Relaxed structures: Ag2SnS2Te

In Ag2SnS2Te, a fraction x of the Ag atoms was replaced by Au. Every composition used one cell of 12 atoms with 4 of these sites, and the atoms and the lattice relaxed.

Ag2SnS2Te (Cmc21), relaxed in PBEsol (VASP):
{"group": "Cmc2_1", "cell": {"a": 12.287, "b": 7.294, "c": 7.016}, "sites": [["Ag", "8b", 0.182, 0.1526, 0.4987], ["S", "8b", 0.1686, 0.1611, 0.1444], ["Sn", "4a", 0, 0.3057, 0.0574], ["Te", "4a", 0, 0.3217, 0.6554]]}
